Relaxed structures from a DFT study of interstitial Pd in AlN (P63mc)

They can include metastable forms and reference structures, such as a clean host or a free molecule. Learned potentials proposed many of the starting structures, and made any amorphous part.

A periodic cell (Al32N32Pd, charge +2, atomic moments summing to 1.7 μB), relaxed in r2SCAN:
65
Lattice="7.7677 2.6908 -4.9791 -1.5535 8.0724 -4.9791 7.7677 2.6908 4.9791" pbc="T T T"
N 4.657 9.902 -8.054
N 7.777 9.884 -8.052
Al 3.106 8.956 -7.451
Al 6.203 8.953 -7.433
N 7.762 6.369 -5.699
N 4.683 6.265 -5.568
N 9.321 8.947 -5.574
N 3.103 8.95 -5.565
N 6.205 8.965 -5.558
N 10.827 11.607 -5.6
Al 12.335 12.463 -5.075
Al 4.664 4.485 -4.967
Al 3.138 7.157 -4.987
Al 6.22 7.16 -4.981
Al 9.307 7.154 -4.989
Al 4.646 9.814 -4.95
Al 7.776 9.804 -4.957
Al 10.861 9.836 -4.982
Pd 7.776 3.137 -4.163
N 1.595 4.521 -3.115
N 4.667 4.475 -3.063
N 10.868 4.468 -3.068
N 9.307 7.143 -3.091
N 3.118 7.16 -3.098
N 6.226 7.15 -3.083
N 12.374 7.189 -3.072
N 4.654 9.807 -3.071
N 7.78 9.801 -3.075
N 10.878 9.873 -3.09
N 13.93 9.901 -3.109
Al 3.107 3.593 -2.48
N 7.766 4.475 -2.544
Al 1.596 6.281 -2.483
Al 4.665 6.271 -2.497
Al 10.855 6.263 -2.482
Al 3.093 8.929 -2.514
Al 6.217 8.936 -2.51
Al 9.356 8.93 -2.523
Al 12.416 8.97 -2.48
Al 7.767 6.31 -2.429
Al 6.115 3.61 -2.285
Al 9.415 3.602 -2.284
Al 0 1.902 -0.967
N 1.603 0.866 -0.698
N 13.938 6.252 -0.695
N 3.085 3.572 -0.59
N 4.649 6.268 -0.601
N 10.897 6.252 -0.589
N 9.394 8.924 -0.635
N 6.215 8.959 -0.61
N 7.771 6.309 -0.497
N 6.157 3.562 -0.414
N 9.358 3.555 -0.413
Al 7.874 9.76 -0.101
Al 3.109 1.791 0.007
Al 4.593 4.499 0.031
Al 7.759 4.484 -0.047
Al 10.911 4.49 0.037
Al 6.178 7.171 -0.006
Al 9.373 7.163 -0.011
N 10.916 4.499 1.91
N 7.763 4.504 2.034
Al 6.117 3.526 2.332
Al 9.409 3.52 2.33
Al 7.767 6.437 2.335

A periodic cell (Al32N32Pd, charge +4), relaxed in r2SCAN:
65
Lattice="7.7677 2.6908 -4.9791 -1.5535 8.0724 -4.9791 7.7677 2.6908 4.9791" pbc="T T T"
N 4.705 9.937 -8.101
N 7.718 9.926 -8.098
Al 6.198 8.919 -7.392
Al 7.765 4.64 -5.881
N 7.763 6.399 -5.665
N 4.709 6.261 -5.566
N 3.105 8.966 -5.572
N 9.295 8.963 -5.594
N 10.759 11.583 -5.617
N 6.195 8.978 -5.539
Al 12.235 12.419 -5.129
Al 3.17 7.157 -4.999
Al 6.215 7.179 -4.957
Al 9.319 7.173 -4.987
Al 7.764 9.828 -4.951
Al 10.847 9.825 -4.987
Al 4.657 4.503 -4.926
Al 4.642 9.839 -4.937
Pd 7.772 2.884 -4.238
N 1.577 4.525 -3.134
N 10.866 4.478 -3.065
N 9.323 7.138 -3.098
N 3.107 7.166 -3.115
N 6.222 7.166 -3.055
N 12.403 7.184 -3.053
N 7.79 9.814 -3.055
N 10.896 9.879 -3.097
N 13.95 9.901 -3.113
N 4.657 4.488 -3.043
N 4.647 9.819 -3.04
N 7.761 4.386 -2.819
Al 0.004 3.761 -2.599
Al 3.099 3.605 -2.474
Al 1.609 6.275 -2.496
Al 4.654 6.284 -2.485
Al 7.774 6.282 -2.505
Al 10.874 6.268 -2.475
Al 3.071 8.926 -2.528
Al 9.377 8.921 -2.543
Al 6.223 8.956 -2.519
Al 12.432 8.968 -2.478
Al 10.851 11.638 -2.475
Al 6.11 3.632 -2.296
Al 9.411 3.626 -2.302
N 9.451 8.893 -0.662
N 1.543 0.86 -0.596
N 3.088 3.584 -0.587
N 10.927 6.241 -0.58
N 14 6.242 -0.587
N 4.648 6.289 -0.593
N 7.771 6.267 -0.565
N 6.22 9.037 -0.563
N 6.181 3.585 -0.436
N 9.307 3.58 -0.441
Al 7.976 9.723 -0.147
Al 3.118 1.82 0.035
Al 4.605 4.509 0.034
Al 10.87 4.487 0.041
Al 9.382 7.132 -0.036
Al 6.191 7.159 -0.005
Al 7.748 4.494 0.053
N 10.895 4.495 1.93
N 7.765 4.511 2.086
Al 6.133 3.53 2.362
Al 9.393 3.521 2.361

A periodic cell (Al32N32Pd), relaxed in r2SCAN:
65
Lattice="7.7677 2.6908 -4.9791 -1.5535 8.0724 -4.9791 7.7677 2.6908 4.9791" pbc="T T T"
N 4.631 9.843 -8.018
N 7.81 9.811 -8.014
Al 6.203 8.969 -7.455
N 7.76 6.406 -5.787
N 4.664 6.258 -5.561
N 3.089 8.929 -5.559
N 9.352 8.931 -5.559
N 6.206 8.952 -5.565
N 10.905 11.635 -5.568
Al 6.229 7.145 -5.003
Al 9.292 7.134 -4.997
Al 3.109 7.151 -4.972
Al 4.638 9.789 -4.964
Al 7.786 9.78 -4.971
Al 10.877 9.849 -4.974
Al 12.441 12.565 -4.993
Pd 7.795 3.655 -4.074
N 10.888 4.445 -3.062
N 1.63 4.502 -3.11
N 4.667 4.453 -3.07
N 3.129 7.15 -3.078
N 6.236 7.134 -3.089
N 9.29 7.131 -3.082
N 12.35 7.185 -3.092
N 4.663 9.783 -3.097
N 7.77 9.773 -3.101
N 10.856 9.841 -3.08
N 13.897 9.898 -3.109
Al 3.114 3.563 -2.483
Al 4.676 6.246 -2.503
Al 10.846 6.243 -2.488
Al 1.601 6.251 -2.468
Al 3.123 8.927 -2.482
Al 6.215 8.929 -2.496
Al 9.326 8.927 -2.493
Al 12.403 8.958 -2.477
Al 10.872 11.619 -2.469
Al 7.762 6.322 -2.355
Al 9.408 3.545 -2.317
Al 6.136 3.556 -2.318
N 7.769 4.519 -2.221
Al -0.003 1.911 -1.04
N 1.614 0.85 -0.782
N 13.916 6.248 -0.783
N 3.074 3.549 -0.589
N 4.653 6.254 -0.608
N 10.884 6.257 -0.597
N 6.209 8.955 -0.612
N 9.336 8.962 -0.603
N 6.115 3.521 -0.408
N 9.417 3.514 -0.409
N 7.767 6.377 -0.407
Al 7.766 4.476 -0.245
Al 3.076 1.754 -0.006
Al 4.585 4.481 0.02
Al 10.943 4.481 0.022
Al 6.156 7.199 0.004
Al 9.377 7.199 0.007
Al 12.459 7.151 -0.012
Al 7.772 9.849 -0.019
N 10.93 4.486 1.89
N 7.762 4.494 1.99
Al 7.762 6.425 2.237
Al 6.114 3.516 2.285
Al 9.407 3.505 2.285

A periodic cell (Al32N32Pd, charge -2), relaxed in r2SCAN:
65
Lattice="7.7677 2.6908 -4.9791 -1.5535 8.0724 -4.9791 7.7677 2.6908 4.9791" pbc="T T T"
Pd 7.021 10.305 -8.82
N 4.602 9.851 -7.901
Al 3.064 8.981 -7.407
Al 6.164 8.914 -7.21
N 7.862 9.823 -6.986
N 7.767 6.229 -5.537
N 4.609 6.279 -5.547
N 3.044 8.951 -5.518
N 10.917 11.692 -5.534
N 6.1 8.899 -5.293
N 9.48 8.88 -5.306
Al 7.803 9.853 -5.107
Al 7.809 4.296 -4.968
Al 6.197 7.061 -4.955
Al 3.035 7.165 -4.96
Al 4.556 9.896 -4.968
Al 12.628 12.615 -4.967
Al 4.628 4.506 -4.947
Al 9.326 7.084 -4.919
Al 10.959 9.913 -4.919
N 6.202 7.067 -3.125
N 9.304 7.115 -3.052
N 12.375 7.207 -3.065
N 4.554 9.935 -3.117
N 10.918 9.914 -3.051
N 1.557 4.508 -3.032
N 4.646 4.495 -3.048
N 10.851 4.494 -3.013
N 3.094 7.164 -3.03
N 7.759 9.874 -3.024
N 13.962 9.884 -3.011
N 7.76 4.535 -2.936
Al 6.091 8.903 -2.802
Al 9.394 8.929 -2.65
Al 6.205 3.594 -2.454
Al 12.413 8.977 -2.45
Al -0.01 3.598 -2.441
Al 3.115 3.587 -2.441
Al 4.671 6.277 -2.441
Al 7.741 6.306 -2.433
Al 10.862 6.289 -2.449
Al 3.1 8.978 -2.44
Al 1.625 6.241 -2.271
Al 9.352 3.668 -2.221
N 6.04 8.791 -0.976
N 1.62 1.118 -0.944
Al 7.679 9.898 -0.896
N 9.353 8.952 -0.755
N 6.187 3.61 -0.565
N 10.851 6.324 -0.565
N 13.888 6.334 -0.62
N 3.13 3.57 -0.549
N 4.688 6.271 -0.549
N 7.753 6.344 -0.541
N 9.324 3.731 -0.315
Al 3.045 1.759 0.017
Al 4.638 4.501 0.032
Al 7.692 4.565 0.021
Al 10.964 4.559 0.032
Al 9.296 7.246 0.019
Al 6.215 7.254 0.015
N 7.663 4.545 1.872
N 10.952 4.552 1.864
Al 9.317 3.727 2.206
Al 6.159 3.622 2.497

A periodic cell (Al32N32Pd, charge -4), relaxed in r2SCAN:
65
Lattice="7.7677 2.6908 -4.9791 -1.5535 8.0724 -4.9791 7.7677 2.6908 4.9791" pbc="T T T"
N 7.986 9.816 -7.983
Pd 4.702 9.891 -7.949
Al 6.504 8.824 -7.31
Al 2.874 8.891 -7.239
N 10.847 11.549 -5.818
N 4.72 6.24 -5.535
N 7.87 6.231 -5.519
N 9.438 8.948 -5.523
N 3.018 8.864 -5.366
N 6.422 8.876 -5.405
Al 4.705 9.879 -5.328
Al 12.347 12.619 -5.252
Al 9.407 7.155 -4.98
Al 4.74 4.327 -4.878
Al 7.753 4.429 -4.922
Al -0.044 7.132 -4.899
Al 3.151 7.081 -4.928
Al 6.286 7.096 -4.931
Al 7.897 9.886 -4.934
Al 10.943 9.951 -4.92
N 4.688 9.88 -3.206
N 10.842 4.531 -3.09
N 3.179 7.171 -3.084
N 6.286 7.175 -3.065
N 9.339 7.191 -3.092
N 12.393 7.221 -3.081
N 7.829 9.847 -3.068
N 1.704 4.426 -3.043
N 7.801 4.521 -3.005
N 14.161 9.738 -2.996
N 10.883 9.852 -3.005
N 4.732 4.796 -2.894
Al 3.108 8.983 -2.673
Al 3.44 3.427 -2.607
Al 6.249 8.979 -2.637
Al 10.878 6.302 -2.48
Al 0.172 3.501 -2.432
Al 9.361 3.558 -2.439
Al 1.738 6.218 -2.438
Al 7.818 6.325 -2.437
Al 4.717 6.471 -2.358
Al 9.331 8.944 -2.439
Al 12.499 8.988 -2.437
Al 6.182 3.893 -2.223
N 14.092 6.389 -0.832
N 6.3 8.954 -0.787
N 10.813 6.34 -0.655
N 3.191 3.569 -0.597
N 9.404 3.599 -0.557
N 9.325 8.959 -0.552
N 1.528 0.845 -0.471
N 7.801 6.33 -0.548
N 4.716 6.373 -0.472
N 6.284 3.779 -0.355
Al 3.073 1.797 0.027
Al 4.658 4.564 0.039
Al 9.36 7.183 0.046
Al 7.9 4.546 0.063
Al 11.072 4.539 0.098
Al 6.246 7.29 0.089
N 12.493 5.371 0.907
N 7.842 4.468 1.905
N 10.672 4.311 2.082
Al 6.232 3.625 2.307
Al 9.216 3.483 2.622

A periodic cell (Al32N32Pd, charge -4, atomic moments summing to 1 μB), relaxed in r2SCAN:
65
Lattice="7.7677 2.6908 -4.9791 -1.5535 8.0724 -4.9791 7.7677 2.6908 4.9791" pbc="T T T"
N 7.982 9.806 -7.979
Pd 4.708 9.869 -7.964
Al 6.498 8.834 -7.272
N 10.838 11.55 -5.813
N 4.722 6.249 -5.532
N 7.867 6.235 -5.527
N 9.433 8.948 -5.527
N 3.033 8.875 -5.397
N 6.425 8.876 -5.386
Al 4.727 9.857 -5.319
Al 12.292 12.665 -5.248
Al 9.409 7.154 -4.984
Al 4.736 4.346 -4.878
Al 7.759 4.433 -4.907
Al -0.044 7.149 -4.882
Al 3.15 7.09 -4.934
Al 6.29 7.099 -4.913
Al 7.896 9.882 -4.913
Al 10.941 9.944 -4.909
N 4.681 9.885 -3.194
N 10.85 4.527 -3.099
N 3.182 7.169 -3.089
N 9.342 7.193 -3.1
N 12.405 7.22 -3.099
N 1.717 4.42 -3.043
N 7.868 4.622 -3.01
N 6.283 7.203 -3.036
N 7.804 9.837 -3.036
N 10.833 9.756 -3.011
N 14.166 9.756 -3
N 4.762 4.786 -2.892
Al 3.102 8.981 -2.667
Al 3.44 3.424 -2.617
Al 6.221 8.995 -2.578
Al 10.882 6.304 -2.493
Al 0.171 3.505 -2.438
Al 9.351 3.56 -2.443
Al 1.737 6.217 -2.438
Al 7.83 6.363 -2.427
Al 4.719 6.463 -2.358
Al 9.306 8.917 -2.427
Al 12.492 9 -2.444
Al 6.281 3.904 -2.306
Al 10.663 11.49 -2.309
N 14.084 6.41 -0.834
N 10.813 6.344 -0.664
N 6.245 8.981 -0.697
N 3.196 3.565 -0.613
N 9.403 3.593 -0.552
N 1.529 0.851 -0.475
N 7.796 6.337 -0.541
N 4.713 6.366 -0.475
N 9.311 8.96 -0.541
N 6.284 3.744 -0.415
Al 3.083 1.795 0.013
Al 4.671 4.549 0.013
Al 7.889 4.536 0.046
Al 11.058 4.533 0.101
Al 9.363 7.181 0.052
Al 6.24 7.271 0.097
N 12.481 5.38 0.907
N 7.837 4.468 1.891
N 10.691 4.288 2.085
Al 6.228 3.632 2.312
Al 9.217 3.489 2.621

A periodic cell (Al32N32Pd, charge -3, atomic moments summing to 0.5 μB), relaxed in r2SCAN:
65
Lattice="7.7677 2.6908 -4.9791 -1.5535 8.0724 -4.9791 7.7677 2.6908 4.9791" pbc="T T T"
N 7.967 9.819 -7.993
Pd 4.746 9.852 -7.949
Al 6.538 8.811 -7.254
Al 2.858 8.889 -7.282
N 10.851 11.547 -5.796
N 4.724 6.245 -5.532
N 7.864 6.244 -5.53
N 9.424 8.947 -5.531
N 3.04 8.89 -5.411
N 6.427 8.875 -5.372
Al 4.733 9.856 -5.276
Al 12.307 12.653 -5.278
Al 9.406 7.156 -4.982
Al 4.738 4.332 -4.865
Al 7.772 4.453 -4.937
Al -0.013 7.138 -4.905
Al 3.158 7.098 -4.94
Al 6.286 7.095 -4.906
Al 7.898 9.887 -4.906
Al 10.929 9.922 -4.937
N 4.688 9.88 -3.185
N 10.851 4.528 -3.091
N 3.173 7.183 -3.093
N 9.348 7.189 -3.092
N 12.403 7.219 -3.089
N 1.687 4.437 -3.048
N 7.81 4.525 -3.025
N 6.285 7.183 -3.032
N 7.822 9.844 -3.033
N 14.147 9.76 -3.013
N 10.885 9.854 -3.025
N 4.708 4.79 -2.908
Al 3.105 8.984 -2.653
Al 3.375 3.463 -2.597
Al 6.241 8.983 -2.581
Al 10.888 6.3 -2.478
Al 0.154 3.506 -2.447
Al 9.366 3.559 -2.439
Al 1.727 6.23 -2.448
Al 7.828 6.32 -2.442
Al 4.707 6.467 -2.364
Al 9.341 8.94 -2.443
Al 12.499 8.99 -2.438
Al 6.187 3.893 -2.294
N 14.094 6.396 -0.815
N 6.257 8.975 -0.695
N 3.189 3.571 -0.607
N 9.408 3.593 -0.553
N 7.81 6.318 -0.557
N 10.835 6.331 -0.643
N 9.335 8.957 -0.558
N 1.535 0.85 -0.479
N 4.716 6.362 -0.479
N 6.276 3.734 -0.425
Al 3.082 1.803 0.023
Al 4.666 4.548 0.025
Al 7.888 4.525 0.042
Al 9.369 7.178 0.04
Al 11.069 4.538 0.113
Al 6.263 7.25 0.074
N 12.538 5.345 0.946
N 7.821 4.468 1.889
N 10.658 4.337 2.07
Al 6.226 3.628 2.326
Al 9.207 3.496 2.616

A periodic cell (Al32N32Pd, charge -1, atomic moments summing to 0.7 μB), relaxed in r2SCAN:
65
Lattice="7.7677 2.6908 -4.9791 -1.5535 8.0724 -4.9791 7.7677 2.6908 4.9791" pbc="T T T"
Pd 7.027 10.305 -8.914
N 4.608 9.863 -7.947
Al 3.072 8.981 -7.412
Al 6.163 8.926 -7.243
N 7.849 9.826 -7.071
N 4.627 6.279 -5.541
N 7.76 6.253 -5.54
N 3.053 8.955 -5.521
N 10.895 11.684 -5.538
N 6.104 8.917 -5.326
N 9.452 8.896 -5.321
Al 7.785 9.859 -5.146
Al 7.776 4.398 -4.964
Al 3.057 7.164 -4.962
Al 12.516 12.596 -4.962
Al 4.63 4.504 -4.944
Al 6.193 7.096 -4.941
Al 9.328 7.093 -4.925
Al 4.566 9.895 -4.949
Al 10.951 9.905 -4.926
N 6.196 7.104 -3.093
N 9.309 7.106 -3.059
N 12.384 7.203 -3.058
N 4.564 9.922 -3.089
N 10.93 9.915 -3.06
N 1.557 4.507 -3.037
N 4.644 4.496 -3.047
N 7.749 4.532 -2.971
N 10.849 4.49 -3.02
N 3.092 7.165 -3.037
N 7.767 9.868 -2.982
N 13.965 9.89 -3.021
Al 6.093 8.921 -2.723
Al 9.425 8.912 -2.675
Al 6.198 3.6 -2.453
Al -0.014 3.613 -2.45
Al 3.114 3.593 -2.446
Al 4.662 6.273 -2.446
Al 7.742 6.304 -2.434
Al 10.868 6.28 -2.447
Al 3.081 8.972 -2.449
Al 12.425 8.978 -2.449
Al 9.338 3.662 -2.256
Al 1.624 6.241 -2.292
N 6.091 8.858 -0.858
Al 7.777 9.852 -0.946
N 1.588 1.052 -0.846
N 9.391 8.93 -0.762
N 3.123 3.57 -0.555
N 6.189 3.605 -0.562
N 4.684 6.276 -0.556
N 10.859 6.309 -0.56
N 13.91 6.322 -0.593
N 7.754 6.335 -0.543
N 9.314 3.714 -0.344
Al 3.056 1.767 0.027
Al 4.638 4.499 0.034
Al 10.935 4.545 0.043
Al 7.697 4.556 0.034
Al 6.213 7.236 0.026
Al 9.307 7.227 0.017
N 7.674 4.543 1.894
N 10.925 4.538 1.891
Al 9.303 3.716 2.267
Al 6.164 3.618 2.513

A periodic cell (Al32N32Pd, charge +1, atomic moments summing to 0.9 μB), relaxed in r2SCAN:
65
Lattice="7.7677 2.6908 -4.9791 -1.5535 8.0724 -4.9791 7.7677 2.6908 4.9791" pbc="T T T"
N 7.796 9.848 -8.035
N 4.655 9.895 -8.045
Al 3.112 8.946 -7.454
Al 6.208 8.972 -7.45
N 7.759 6.402 -5.756
N 4.67 6.259 -5.562
N 3.096 8.939 -5.567
N 9.34 8.939 -5.565
N 6.206 8.961 -5.565
N 10.879 11.624 -5.578
Al 9.297 7.146 -4.992
Al 3.116 7.154 -4.977
Al 6.224 7.153 -4.997
Al 4.642 9.793 -4.953
Al 7.784 9.786 -4.958
Al 10.872 9.843 -4.977
Al 12.416 12.504 -5.044
Pd 7.731 3.466 -4.141
N 1.618 4.515 -3.112
N 4.669 4.46 -3.065
N 10.878 4.452 -3.064
N 6.238 7.126 -3.092
N 9.298 7.132 -3.083
N 3.125 7.155 -3.085
N 12.364 7.185 -3.072
N 4.664 9.785 -3.086
N 7.773 9.784 -3.085
N 10.869 9.858 -3.082
N 13.907 9.907 -3.109
Al 3.106 3.579 -2.478
Al 10.852 6.249 -2.481
Al 1.597 6.267 -2.475
Al 4.671 6.256 -2.502
Al 3.113 8.927 -2.492
Al 6.219 8.917 -2.503
Al 9.338 8.93 -2.501
Al 12.411 8.964 -2.475
Al 7.769 6.309 -2.377
Al 9.431 3.549 -2.29
Al 6.103 3.578 -2.268
N 7.777 4.48 -2.303
Al -0.01 1.931 -1.037
N 13.936 6.239 -0.755
N 1.585 0.866 -0.722
N 3.076 3.558 -0.585
N 4.65 6.253 -0.605
N 10.892 6.254 -0.589
N 6.214 8.931 -0.624
N 9.35 8.955 -0.613
N 6.124 3.536 -0.388
N 9.409 3.524 -0.401
N 7.772 6.357 -0.437
Al 7.774 4.477 -0.253
Al 3.093 1.771 0.002
Al 4.579 4.491 0.037
Al 10.938 4.486 0.039
Al 6.163 7.179 -0.001
Al 9.377 7.191 0.001
Al 12.449 7.159 -0.002
Al 7.791 9.807 -0.047
N 10.923 4.49 1.911
N 7.766 4.503 2.009
Al 6.133 3.52 2.277
Al 9.395 3.514 2.295
Al 7.764 6.432 2.257

A periodic cell (Al32N32Pd, charge +3, atomic moments summing to 0.8 μB), relaxed in r2SCAN:
65
Lattice="7.7677 2.6908 -4.9791 -1.5535 8.0724 -4.9791 7.7677 2.6908 4.9791" pbc="T T T"
N 7.732 9.916 -8.089
N 4.711 9.951 -8.098
Al 3.104 8.965 -7.463
Al 6.205 8.936 -7.413
N 7.762 6.39 -5.686
N 4.691 6.259 -5.567
N 3.103 8.964 -5.577
N 6.198 8.971 -5.55
N 9.305 8.959 -5.589
N 10.801 11.595 -5.606
Al 12.322 12.413 -5.137
Al 3.148 7.16 -4.996
Al 6.215 7.165 -4.973
Al 9.311 7.168 -4.985
Al 7.77 9.817 -4.953
Al 10.855 9.828 -4.988
Al 4.664 4.489 -4.942
Al 4.643 9.826 -4.943
Pd 7.769 3.001 -4.208
N 1.587 4.531 -3.12
N 4.662 4.478 -3.051
N 10.866 4.475 -3.063
N 6.223 7.145 -3.084
N 3.11 7.168 -3.109
N 9.319 7.152 -3.091
N 12.392 7.184 -3.055
N 4.652 9.808 -3.057
N 7.783 9.806 -3.064
N 10.894 9.886 -3.095
N 13.938 9.902 -3.111
N 7.77 4.475 -2.624
Al 3.101 3.603 -2.471
Al 1.595 6.29 -2.497
Al 4.657 6.276 -2.495
Al 10.864 6.268 -2.475
Al 3.079 8.929 -2.52
Al 6.22 8.923 -2.526
Al 9.371 8.935 -2.531
Al 12.425 8.969 -2.476
Al 7.773 6.313 -2.448
Al 6.127 3.648 -2.282
Al 9.403 3.629 -2.291
Al -0.01 1.937 -0.939
N 1.54 0.859 -0.616
N 3.081 3.572 -0.584
N 10.914 6.246 -0.581
N 13.983 6.241 -0.633
N 4.642 6.262 -0.599
N 6.216 8.927 -0.631
N 9.415 8.915 -0.647
N 7.779 6.292 -0.51
N 6.169 3.574 -0.415
N 9.341 3.566 -0.421
Al 7.887 9.706 -0.141
Al 3.106 1.801 0.027
Al 4.593 4.496 0.039
Al 7.761 4.489 -0.003
Al 10.898 4.488 0.043
Al 6.18 7.147 -0.011
Al 9.382 7.153 -0.017
N 10.903 4.498 1.929
N 7.767 4.507 2.063
Al 6.132 3.524 2.339
Al 9.395 3.517 2.342
Al 7.77 6.446 2.351

A periodic cell (Al32N32Pd, charge +3, atomic moments summing to 0.8 μB), relaxed in r2SCAN:
65
Lattice="7.7677 2.6908 -4.9791 -1.5535 8.0724 -4.9791 7.7677 2.6908 4.9791" pbc="T T T"
N 4.653 9.858 -8.076
N 7.761 9.874 -8.055
Al 6.17 8.815 -7.589
N 4.698 6.311 -5.562
N 3.193 8.961 -5.578
N 6.289 9.047 -5.578
N 10.876 11.663 -5.551
N 7.797 6.323 -5.514
N 9.347 8.977 -5.513
Al 7.699 4.526 -5.104
Al 10.905 9.873 -4.959
Al 12.418 12.547 -4.993
Al 3.142 7.184 -4.942
Al 6.242 7.181 -4.947
Al 9.37 7.189 -4.934
Al 4.673 9.845 -4.899
Al 7.888 9.827 -4.75
Al 9.47 3.675 -3.402
N 11.003 4.547 -3.173
N 7.76 4.479 -3.1
N 4.596 4.552 -3.111
N 3.104 7.204 -3.054
N 6.239 7.18 -3.063
N 12.462 7.167 -3.078
N 13.996 9.783 -3.093
N 10.901 9.851 -3.063
N 1.537 4.517 -3.044
N 9.352 7.156 -3.045
N 4.701 9.865 -3.035
N 7.808 9.831 -2.88
Al 6.051 3.623 -2.622
Al 3.089 3.639 -2.484
Al 4.657 6.32 -2.481
Al 10.906 6.277 -2.473
Al 12.439 8.945 -2.476
Al 3.129 8.976 -2.461
Al 10.899 11.626 -2.477
Al 0.023 3.623 -2.419
Al 1.587 6.297 -2.422
Al 7.801 6.295 -2.44
Al 6.22 8.945 -2.429
Al 9.393 8.93 -2.424
Pd 8.059 2.865 -1.695
N 6.328 3.589 -0.6
N 3.165 3.651 -0.607
N 4.684 6.287 -0.594
N 10.885 6.275 -0.579
N 7.797 6.278 -0.55
N 13.95 6.271 -0.55
N 6.204 8.945 -0.541
N 9.376 8.956 -0.535
N 1.606 0.922 -0.403
Al 3.285 1.89 -0.115
N 9.346 3.591 -0.108
Al 7.784 9.782 -0.124
Al 4.686 4.536 0.014
Al 6.226 7.143 -0.006
Al 9.349 7.172 0.041
Al 12.402 7.211 -0.017
Al 10.934 4.516 0.065
Al 7.804 4.591 0.228
N 10.915 4.512 1.999
N 7.771 4.504 2.097
Al 6.203 3.575 2.541
Al 9.362 3.594 2.507

A periodic cell (Al32N32Pd, charge +3, atomic moments summing to 0.9 μB), relaxed in r2SCAN:
65
Lattice="7.7677 2.6908 -4.9791 -1.5535 8.0724 -4.9791 7.7677 2.6908 4.9791" pbc="T T T"
N 4.623 9.881 -8.022
N 7.751 9.867 -8.026
Al 3.105 8.963 -7.4
Al 6.181 8.983 -7.441
N 6.201 8.959 -5.55
N 4.664 6.298 -5.544
N 9.322 8.947 -5.522
N 3.1 8.966 -5.522
N 10.862 11.667 -5.506
N 7.832 6.25 -5.227
Al 4.696 4.516 -4.979
Al 6.204 7.185 -4.953
Al 7.764 9.809 -4.976
Al -0.025 7.167 -4.931
Al 3.119 7.19 -4.922
Al 4.649 9.846 -4.93
Al 10.845 9.879 -4.934
Al 12.397 12.58 -4.939
Al 7.695 4.429 -4.754
Al 9.365 7.255 -4.76
N 1.555 4.479 -3.062
N 4.756 4.538 -3.089
N 7.771 9.749 -3.084
N 13.872 9.925 -3.143
N 10.883 4.48 -3.014
N 3.09 7.165 -3.033
N 6.228 7.164 -3.018
N 12.429 7.189 -3.03
N 4.648 9.859 -3.039
N 10.839 9.882 -3.037
N 7.783 4.461 -2.889
N 9.349 7.171 -2.892
Al 3.294 3.692 -2.522
Al 4.655 6.302 -2.473
Al 6.188 8.958 -2.477
Al 12.397 8.987 -2.454
Al 6.211 3.565 -2.421
Al 9.363 3.562 -2.419
Al 1.536 6.291 -2.426
Al 7.765 6.281 -2.414
Al 10.915 6.26 -2.418
Al 3.111 8.956 -2.43
Al 9.336 8.973 -2.412
Pd 1.323 2.819 -1.694
N 1.521 0.959 -0.573
N 4.608 6.275 -0.587
N 6.193 9.031 -0.591
N 9.357 3.546 -0.53
N 3.118 3.61 -0.535
N 6.169 3.561 -0.548
N 10.912 6.274 -0.524
N 13.995 6.293 -0.549
N 9.313 9.011 -0.524
N 7.737 6.29 -0.384
Al 7.764 4.369 -0.107
Al 9.398 7.217 -0.071
Al 6.06 7.273 -0.073
Al 10.873 4.489 0.034
Al 3.165 1.787 0.1
Al 4.681 4.517 0.067
Al 7.619 6.308 1.622
N 7.737 4.411 1.827
N 10.803 4.526 1.987
Al 9.297 3.389 2.384
Al 6.19 3.571 2.539

A periodic cell (Al32N32Pd, charge +3, atomic moments summing to 2.5 μB), relaxed in r2SCAN:
65
Lattice="7.7677 2.6908 -4.9791 -1.5535 8.0724 -4.9791 7.7677 2.6908 4.9791" pbc="T T T"
N 7.785 9.835 -8.114
N 4.692 9.88 -8.049
Al 6.21 8.837 -7.562
Al 3.158 8.946 -7.441
N 4.687 6.297 -5.564
N 3.185 8.957 -5.57
N 7.792 6.32 -5.54
N 6.273 8.992 -5.543
N 9.36 8.969 -5.539
N 10.874 11.67 -5.538
Al 7.691 4.535 -5.091
Al 10.909 9.873 -4.962
Al 12.435 12.56 -4.983
Al 3.141 7.181 -4.946
Al 6.23 7.159 -4.946
Al 9.364 7.178 -4.949
Al 4.666 9.846 -4.904
Al 7.892 9.756 -4.773
Al 9.44 3.649 -3.408
N 10.978 4.534 -3.165
N 1.551 4.502 -3.059
N 4.611 4.541 -3.107
N 7.751 4.507 -3.137
N 3.113 7.202 -3.056
N 6.236 7.181 -3.063
N 9.349 7.167 -3.06
N 12.446 7.171 -3.066
N 13.997 9.797 -3.096
N 10.908 9.868 -3.069
N 4.687 9.865 -3.038
N 7.805 9.847 -2.911
Al 6.089 3.644 -2.582
Al 3.102 3.641 -2.472
Al 1.59 6.29 -2.459
Al 4.661 6.313 -2.482
Al 7.798 6.298 -2.466
Al 10.893 6.27 -2.476
Al 3.117 8.975 -2.462
Al 12.44 8.95 -2.476
Al 0.026 3.629 -2.438
Al 6.207 8.948 -2.447
Al 9.406 8.937 -2.442
Pd 8.142 2.908 -1.576
N 3.151 3.644 -0.6
N 6.254 3.608 -0.558
N 4.68 6.291 -0.593
N 7.79 6.294 -0.568
N 10.878 6.258 -0.576
N 13.952 6.273 -0.567
N 6.203 8.952 -0.565
N 9.38 8.952 -0.564
N 1.596 0.912 -0.417
Al 3.273 1.881 -0.105
N 9.354 3.601 -0.085
Al 7.792 9.764 -0.111
Al 4.661 4.539 0.027
Al 6.216 7.16 -0.011
Al 9.348 7.174 0.028
Al 12.407 7.203 -0.015
Al 10.972 4.534 0.128
Al 7.736 4.628 0.207
N 10.928 4.511 2.027
N 7.78 4.492 2.068
Al 6.192 3.571 2.529
Al 9.371 3.598 2.545
